Crystal record: Nb4CP2N (P-3m1)

This crystal was derived from V4CP2N (P-3m1) by replacing V by Nb.

How was it computed?
We optimised the atoms and lattice with plane-wave r2SCAN in our DFT code, keeping the symmetry. For comparison we relaxed it with PBEsol (our DFT code).

Computing times, on virtual CPUs of a shared AMD EPYC server
Method | k-points | One run
r2SCAN (our DFT code) | 13×13×3 | 24 s on 1 CPU
PBEsol (our DFT code) | 13×13×3 | 16 s on 1 CPU
r2SCAN+SOC (VASP) | 13×13×3 | not given
HSE06 (our DFT code) | 11×11×3 | 35 s on 4 CPUs
HSE12 (our DFT code) | 11×11×3 | 41 s on 4 CPUs
PBEsol+DMFT (w2dynamics) | 16×16×4 | not given
One run is the wall time to compute the 8-atom cell from scratch, at fixed geometry with those k-points, plus any analysis of its bands, orbitals and charges, which differs between methods. DMFT's k-points and times are for primitive cells, which can have fewer atoms, and one run covers its bands and all the iterations of its loop.

The formation energy's elemental references include diamond-cubic C and orthorhombic P. The resistivity is only the part that phonons cause in a perfect, ordered crystal, by the Boltzmann equation with harmonic phonons and no thermal expansion. In tests, half of 74 compounds measured 1.1 to 2 times r2SCAN's value, or 1.2 to 2.1 times PBEsol's, in part from their defects. A quarter measured more, carbides often several times as much, and a few about a third less than was computed. With a mean free path under about 3 nm a real metal's resistivity begins to saturate. That is left out, and may be why PBEsol puts titanium's and vanadium's about 25% high. Vanadium's is 60% high in r2SCAN, which makes its coupling too strong. The mean over directions is the inverse of the mean conductivity, and is near a polycrystal's value.

What does the calculation predict?
Method | Formation energy (eV/atom) | Volume per atom (Å³) | Resistivity from phonons at 300 K (mean over directions), in μΩ cm | Bulk modulus (GPa)
r2SCAN | −0.954 | 13.57 | 54.7 | n/a
PBEsol | −0.965 | 13.22 | 38.3 | 241

It has no band gap in r2SCAN, and the states at the Fermi level are mainly Nb d. It has none in HSE06 or HSE12 either. Dynamical mean-field theory (PBEsol+DMFT in w2dynamics; U = 3.1 eV and J = 0.48 eV on Nb d; a static U of 6 eV on N p and 2 eV on P p) describes the paramagnet at 600 K. Such results depend on U and J, and some true Mott insulators stay metals. The paramagnet is a Fermi liquid. It has a mass enhancement of 1.1 and no large unscreened d moment.

What is known of its stability?
At 0 K, r2SCAN finds no imaginary vibration in a supercell of 400 atoms.

Where are the atoms?
data_Nb4CP2N
_symmetry_space_group_name_H-M 'P-3m1'
_symmetry_Int_Tables_number 164
_cell_length_a 3.309
_cell_length_b 3.309
_cell_length_c 11.444
_cell_angle_alpha 90
_cell_angle_beta 90
_cell_angle_gamma 120
loop_
_atom_site_label
_atom_site_fract_x
_atom_site_fract_y
_atom_site_fract_z
C1 0 0 0
N1 0 0 0.5
P1 0.6667 0.3333 0.2525
Nb1 0.3333 0.6667 0.1001
Nb2 0.3333 0.6667 0.4044